Computed properties of Pb3Sn3S5Se (Cm)

The starting structure is that of PbS (Fm-3m), with 1/6 of the S replaced by Se and 1/2 of the Pb replaced by Sn in one ordered arrangement.

The geometry is from r2SCAN (our DFT code, 500 eV cutoff) under symmetry constraints. Values from PBEsol (our DFT code) and the machine-learned potential PET-MAD-S 1.6 follow a separate relaxation.

Computing times, on virtual CPUs of a shared Intel Xeon (Granite Rapids) server
Method | k-points | One run
r2SCAN (our DFT code) | 7×7×7 | 2.5 min on 8 CPUs
r2SCAN (VASP) | 7×7×7 | not given
PBEsol (our DFT code) | 7×7×7 | 87 s on 8 CPUs
r2SCAN+rVV10 (VASP) | 7×7×7 | not given
PET-MAD-S 1.6 | n/a | under 1 s on 1 CPU
One run is the wall time to compute the 12-atom cell from scratch, at fixed geometry with those k-points, plus any analysis of its bands, orbitals and charges, which differs between methods.

The formation energy's elemental references include the S8 molecule.

Monoclinic, Cm (No. 8), with a = 14.479 Å, b = 4.162 Å, c = 12.195 Å, β = 117.1°
S 2a (0.3516, 0, 0.3904), 2a (0.6716, 0, 0.6052), 2a (0.3418, 0, 0.8876), 2a (0.6770, 0, 0.1106), 2a (0.0175, 0, 0.2746)
Se 2a (0.0041, 0, 0.7595)
Sn 2a (0.3151, 0, 0.1638), 2a (0.9931, 0, 0.4800), 2a (0.3126, 0, 0.6623)
Pb 2a (0.9901, 0, 0.9894), 2a (0.6644, 0, 0.3427), 2a (0.6612, 0, 0.8338)

At 0 K, PET-MAD-S 1.6 finds a vibration that is very soft or unstable.

Property | Method and value
Formation energy (eV/atom) | r2SCAN gives −0.552, PBEsol gives −0.506, PET-MAD-S 1.6 gives −0.566